Crystal record: K2YInO4 (P2/m)

This crystal was modelled from K2ScInO4 (P2/m) by replacing Sc by Y.

We optimised the atoms and lattice with plane-wave r2SCAN in our DFT code, keeping the symmetry. We then ran the hybrid HSE06 (our DFT code) on the result. For comparison we relaxed it with PBEsol (our DFT code) and the machine-learned potential SevenNet-0.

Computing times, on virtual CPUs of a shared AMD EPYC server
Method | k-points | One run
r2SCAN (our DFT code) | 5×8×4 | 54 s on 1 CPU
PBEsol (our DFT code) | 5×8×4 | 26 s on 1 CPU
r2SCAN+D3(BJ) (our DFT code) | 5×8×4 | 30 s on 1 CPU
MVS (VASP) | 5×8×4 | not given
HSE06 (our DFT code) | 3×5×3 | 40 s on 1 CPU
r2SCANh (our DFT code) | 3×5×3 | 40 s on 1 CPU
SevenNet-0 | n/a | under 1 s on 1 CPU
One run is the wall time to compute the 8-atom cell from scratch, at fixed geometry with those k-points, plus any analysis of its bands, orbitals and charges, which differs between methods.

Band gap (eV): r2SCAN gives 3.29, HSE06 gives 4.14, PBEsol gives 2.65
Formation energy (eV/atom): r2SCAN gives −2.391, PBEsol gives −2.211, SevenNet-0 gives −2.176
Volume per atom (Å³): r2SCAN gives 15.26, PBEsol gives 15.07, SevenNet-0 gives 15.87
Mean static permittivity: r2SCAN gives 11.8, PBEsol gives 13.0
Bulk modulus (GPa): PBEsol gives 90, SevenNet-0 gives 83
Harmonic-mean electron mass (m_e): r2SCAN gives 0.360, PBEsol gives 0.338
Mean electronic permittivity: r2SCAN gives 3.50, PBEsol gives 3.83
Shear modulus (GPa): PBEsol gives 51, SevenNet-0 gives 42
Debye temperature from elasticity (K): PBEsol gives 437, SevenNet-0 gives 403

In r2SCAN the gap is nearly direct; the valence edge is mainly O p; the conduction edge is mainly K s, O s and In s.

At 0 K, r2SCAN finds no imaginary vibration at the zone centre.

The crystal is monoclinic (P2/m). Its primitive cell in extended XYZ format, in Å:
8
Lattice="5.8297 0 -0.0068 0 3.3901 0 -1.9756 0 6.1792" pbc="T T T"
O -0.003 0 4.252
O 3.857 0 1.92
O 1.002 1.695 1.931
O 2.852 1.695 4.241
K 0 0 0
K 2.915 1.695 -0.003
Y -0.988 1.695 3.09
In 1.927 0 3.086

K has 6 O at 2.72 to 2.76 Å; Y has 6 O at 2.28 to 2.30 Å; In has 6 O at 2.25 Å.